Crystal record: Li2ZnSnS4 (I-42m)

Li2ZnSnS4 was modelled from Cu2ZnSnS4 (I-4) by replacing Cu by Li, then relaxing it anew from a structure of space group I-42m.

How was it computed?
The geometry is from PBE (GPAW, 550 eV cutoff) under symmetry constraints. Single-point runs followed with the hybrid HSE06@PBE (GPAW). Values from the machine-learned potential MACE-MPA-0 follow a separate relaxation.

Computing times, on virtual CPUs of a shared server
Method | k-points | One run
PBE (GPAW) | 6×6×6 | 2.6 min on 2 CPUs
SCAN (VASP) | 6×6×6 | not given
HSE06@PBE (GPAW) | 4×4×4 | 5.5 min on 2 CPUs
MACE-MPA-0 | n/a | under 1 s on 1 CPU
One run is the wall time to compute the 8-atom cell from scratch, at fixed geometry with those k-points, plus any analysis of its bands, orbitals and charges, which differs between methods.

The formation energy's elemental references include the S8 molecule.

Where are the atoms?
The crystal is tetragonal (I-42m). Its primitive cell in JSON:
{"lattice_angstrom": [[-2.7361, 2.7361, 5.7988], [2.7361, -2.7361, 5.7988], [2.7361, 2.7361, -5.7988]], "species": ["S", "S", "S", "S", "Li", "Li", "Zn", "Sn"], "fractional": [[0.8777, 0.3683, 0.0], [0.3683, 0.8777, 0.0], [0.6317, 0.6317, 0.5094], [0.1223, 0.1223, 0.4906], [0.25, 0.75, 0.5], [0.75, 0.25, 0.5], [0.0, 0.0, 0.0], [0.5, 0.5, 0.0]]}

What does the calculation predict?
Property | PBE | HSE06@PBE | MACE-MPA-0
Band gap (eV) | 1.74 | 2.74 | n/a
Formation energy (eV/atom) | −0.907 | n/a | −0.898
Volume per atom (Å³) | 21.71 | n/a | 21.66
Bulk modulus (GPa) | n/a | n/a | 41

In PBE the gap is direct; the valence edge is mainly S p; the conduction edge is mainly S p, Sn s and S s.

What is known of its stability?
At 0 K, MACE-MPA-0 finds no imaginary vibration in a supercell of 64 atoms. In PBE another structure, of space group I-4, lies 10 meV/atom lower.